Relaxed structures: HfNBr

Biaxial strain was applied to a sheet of HfNBr in its plane. Positive strain is tensile. Only the atoms relaxed in the strained cells.

A sheet of HfNBr, relaxed in PBEsol (GPAW):
6
Lattice="4.1155 0 0 0 3.5436 0 0 0 18.8686" pbc="T T F"
Br 0 0 6.512
Hf 0 1.772 8.578
N 2.058 1.772 9.118
N 0 0 9.75
Hf 2.058 0 10.291
Br 2.058 1.772 12.357

A sheet of HfNBr, +1% biaxial strain in its plane, relaxed in PBEsol (GPAW):
6
Lattice="4.1551 0 0 0 3.5762 0 0 0 18.8686" pbc="T T F"
Br 0 0 6.536
Hf 0 1.788 8.595
N 2.078 1.788 9.117
N 0 0 9.752
Hf 2.078 0 10.273
Br 2.078 1.788 12.333

A sheet of HfNBr, +2% biaxial strain in its plane, relaxed in PBEsol (GPAW):
6
Lattice="4.1962 0 0 0 3.6117 0 0 0 18.8686" pbc="T T F"
Br 0 0 6.56
Hf 0 1.806 8.614
N 2.098 1.806 9.116
N 0 0 9.753
Hf 2.098 0 10.255
Br 2.098 1.806 12.308

A sheet of HfNBr, +3% biaxial strain in its plane, relaxed in PBEsol (GPAW):
6
Lattice="4.2374 0 0 0 3.6471 0 0 0 18.8686" pbc="T T F"
Br 0 0 6.584
Hf 0 1.824 8.632
N 2.119 1.824 9.115
N 0 0 9.754
Hf 2.119 0 10.236
Br 2.119 1.824 12.284
